ZnPbSn2S2Se2 (P2/m)

This crystal was built from PbSnSSe (P2/m; itself made from PbS by substitution) by replacing 50% of the Pb by Zn in an ordered pattern.

Method
Structure relaxed by r2SCAN in our DFT code. Relaxed separately: the hybrid HSE06 (our DFT code) and PBEsol (our DFT code).

Computing times, on virtual CPUs of a shared AMD EPYC server
Method | k-points | One run
r2SCAN (our DFT code) | 4×6×4 | 61 s on 1 CPU
PBEsol (our DFT code) | 4×6×4 | 34 s on 1 CPU
r2SCAN-L (VASP) | 4×6×4 | not given
LAK (VASP) | 4×6×4 | not given
HSE06 (our DFT code) | 3×4×3 | 71 s on 1 CPU
HISS (our DFT code) | 3×4×3 | 84 s on 1 CPU
One run is the wall time to compute the 8-atom cell from scratch, at fixed geometry with those k-points, plus any analysis of its bands, orbitals and charges, which differs between methods. Semilocal runs correct the energies, forces and stresses of HSE06 (our DFT code) and HISS (our DFT code) for a coarse k-mesh, and a single run's time leaves them out.

A machine-learned potential finds that this structure, once disturbed, distorts and gains at least 84 meV per atom. The formation energy's elemental references include the S8 molecule.

Structure
The crystal is monoclinic (P2/m). Its primitive cell in JSON:
{"lattice_angstrom": [[7.0884, 0.0, 0.1774], [0.0, 4.2033, 0.0], [-2.1914, 0.0, 6.6106]], "species": ["S", "S", "Se", "Se", "Sn", "Sn", "Zn", "Pb"], "fractional": [[0.2505, 0.5, 0.2591], [0.7495, 0.5, 0.7409], [0.216, 0.0, 0.7742], [0.784, 0.0, 0.2258], [0.0, 0.5, 0.5], [0.5, 0.0, 0.5], [0.0, 0.0, 0.0], [0.5, 0.5, 0.0]]}

Properties
Property | r2SCAN | HSE06 | PBEsol
Formation energy (eV/atom) | −0.437 | −0.394 | −0.398
Volume per atom (Å³) | 24.82 | 24.93 | 23.88
Bulk modulus (GPa) | n/a | n/a | 53
Shear modulus (GPa) | n/a | n/a | 24

It has no band gap in r2SCAN. It has none in HSE06 or HISS either. LAK in the program VASP disagrees on the volume per atom, giving 27.12 Å³.

Stability
At 0 K, r2SCAN finds it unstable, with imaginary vibration at the zone centre (down to 141i cm⁻¹).